Computed properties of PtCoSi (P3m1)

PtCoSi was derived from PtNiSi (P3m1; itself made from Ni2Si by substitution) by replacing Ni by Co.

How was it computed?
PBE: plane-wave DFT, gave the structure
MACE-MPA-0: machine-learned potential, relaxed for itself

Computing times, on virtual CPUs of a shared Intel Xeon (Granite Rapids) server
Method | k-points | One run
PBE | 12×12×6 | 1.9 min on 4 CPUs
MACE-MPA-0 | n/a | under 1 s on 1 CPU
One run is the wall time to compute the 6-atom cell from scratch, at fixed geometry with those k-points, plus any analysis of its bands, orbitals and charges, which differs between methods.

The density of states is a broadened average over interpolated bands, and can be 20% or more from the value at the Fermi level itself. Bulk PtCoSi was computed with parallel spins. At its relaxed geometry under PBE, the lower of two antiparallel starts ends within 15 meV per magnetic atom, so the true order is left open.

Where are the atoms?
The crystal is trigonal (P3m1). Its primitive cell in extended XYZ format, in Å:
6
Lattice="1.9604 -3.3955 0 -3.9208 0 0 0 0 -6.0263" pbc="T T T"
Si 0 0 -5.111
Si 0 -2.264 -1.658
Co 0 0 -1.296
Co -1.96 -1.132 -5.999
Pt 0 -2.264 -4.341
Pt -1.96 -1.132 -2.686

What does the calculation predict?
Property | PBE | MACE-MPA-0
Formation energy (eV/atom) | −0.438 | −0.442
Spin moment per atom (μB) | 0.16 | n/a
Volume per atom (Å³) | 13.37 | 13.48
Bulk modulus (GPa) | n/a | 189
Density of states at E_F (states/eV per atom) | 0.63 | n/a

It has no band gap in PBE, and the states at the Fermi level are mainly Co d.

What is known of its stability?
At 0 K, MACE-MPA-0 finds no imaginary vibration in a supercell of 48 atoms.